Relaxed structures: GeSe

In a sheet of strained GeSe, one Se atom in 16 was replaced by Cl, As or Sb. All runs used one cell of 32 atoms, in which the atoms relaxed at a fixed lattice.

A sheet of GeSe, under -1% of biaxial strain in its plane, relaxed in PBE (GPAW):
32
Lattice="14.4983 0 0 -7.2491 12.5559 0 0 0 14.3752" pbc="T T F"
Se 0 2.093 6.457
Se 3.625 2.093 6.457
Se 7.249 2.093 6.457
Se 10.874 2.093 6.457
Se -1.812 5.232 6.457
Se 1.812 5.232 6.457
Se 5.437 5.232 6.457
Se 9.061 5.232 6.457
Se -3.625 8.371 6.457
Se 0 8.371 6.457
Se 3.625 8.371 6.457
Se 7.249 8.371 6.457
Se -5.437 11.51 6.457
Se -1.812 11.51 6.457
Se 1.812 11.51 6.457
Se 5.437 11.51 6.457
Ge 1.812 1.046 7.918
Ge 5.437 1.046 7.918
Ge 9.061 1.046 7.918
Ge 12.686 1.046 7.918
Ge 0 4.185 7.918
Ge 3.625 4.185 7.918
Ge 7.249 4.185 7.918
Ge 10.874 4.185 7.918
Ge -1.812 7.324 7.918
Ge 1.812 7.324 7.918
Ge 5.437 7.324 7.918
Ge 9.061 7.324 7.918
Ge -3.625 10.463 7.918
Ge 0 10.463 7.918
Ge 3.625 10.463 7.918
Ge 7.249 10.463 7.918

Cl substituting for Se in a sheet of GeSe, under -1% of biaxial strain in its plane, 1 in 16, spin-polarized, relaxed in PBE (GPAW):
32
Lattice="14.4983 0 0 -7.2491 12.5559 0 0 0 14.3752" pbc="T T F"
Se 0 8.35 6.209
Se -1.83 11.52 6.209
Se 1.83 11.52 6.209
Se 7.249 2.121 6.295
Se -3.649 8.357 6.295
Se 3.649 8.357 6.295
Se 5.423 5.224 6.417
Se 9.075 5.224 6.417
Se 7.249 8.387 6.417
Se 3.544 2.1 6.486
Se 10.954 2.1 6.486
Se -1.779 5.158 6.486
Se 1.779 5.158 6.486
Se -5.484 11.576 6.486
Se 5.484 11.576 6.486
Ge 0 10.463 7.641
Ge 5.468 0.983 7.763
Ge 9.031 0.983 7.763
Ge 7.249 4.145 7.838
Ge 5.402 7.344 7.838
Ge 9.096 7.344 7.838
Ge -1.773 7.383 7.763
Ge 1.773 7.383 7.763
Ge -3.554 10.468 7.763
Ge 3.554 10.468 7.763
Ge 3.643 4.196 7.935
Ge 10.855 4.196 7.935
Ge 7.249 10.442 7.935
Cl 0 2.093 8.063
Ge 2.316 0.755 8.24
Ge 12.182 0.755 8.24
Ge 0 4.767 8.24

As substituting for Se in a sheet of GeSe, under -1% of biaxial strain in its plane, 1 in 16, spin-polarized, relaxed in PBE (GPAW):
32
Lattice="14.4983 0 0 -7.2491 12.5559 0 0 0 14.3752" pbc="T T F"
Se 3.613 2.095 6.45
Se 7.249 2.087 6.381
Se 10.885 2.095 6.45
Se -1.808 5.221 6.45
Se 1.808 5.221 6.45
Se 5.427 5.226 6.374
Se 9.071 5.226 6.374
Se -3.619 8.374 6.381
Se 3.619 8.374 6.381
Se 7.249 8.382 6.374
Se -5.444 11.519 6.45
Se 5.444 11.519 6.45
Se 0 8.369 6.473
Se -1.814 11.51 6.473
Se 1.814 11.51 6.473
As 0 2.093 7.076
Ge 7.249 4.182 7.828
Ge 5.434 7.326 7.828
Ge 9.064 7.326 7.828
Ge 5.45 1.078 7.89
Ge 9.048 1.078 7.89
Ge 3.648 4.199 7.887
Ge 10.85 4.199 7.887
Ge -1.847 7.32 7.89
Ge 1.847 7.32 7.89
Ge -3.645 10.435 7.89
Ge 3.645 10.435 7.89
Ge 7.249 10.436 7.887
Ge 0 10.463 7.937
Ge 2.003 0.936 8.041
Ge 12.495 0.936 8.041
Ge 0 4.406 8.041

Sb substituting for Se in a sheet of GeSe, under -1% of biaxial strain in its plane, 1 in 16, spin-polarized, relaxed in PBE (GPAW):
32
Lattice="14.4983 0 0 -7.2491 12.5559 0 0 0 14.3752" pbc="T T F"
Se 7.249 2.099 6.253
Se -3.63 8.367 6.253
Se 3.63 8.367 6.253
Se 5.413 5.218 6.354
Se 9.085 5.218 6.354
Se 0 8.356 6.371
Se 7.249 8.398 6.354
Se -1.825 11.517 6.371
Se 1.825 11.517 6.371
Se 3.592 2.092 6.517
Se 10.906 2.092 6.517
Se -1.795 5.204 6.517
Se 1.795 5.204 6.517
Se -5.453 11.538 6.517
Se 5.453 11.538 6.517
Sb 0 2.093 7.43
Ge 5.514 1.064 7.818
Ge 8.984 1.064 7.818
Ge 7.249 4.145 7.766
Ge 5.402 7.345 7.766
Ge 9.097 7.345 7.766
Ge -1.866 7.383 7.818
Ge 1.866 7.383 7.818
Ge -3.601 10.388 7.818
Ge 3.601 10.388 7.818
Ge 0 10.463 7.818
Ge 3.671 4.212 7.931
Ge 10.827 4.212 7.931
Ge 7.249 10.409 7.931
Ge 2.221 0.811 8.24
Ge 12.278 0.811 8.24
Ge 0 4.657 8.24
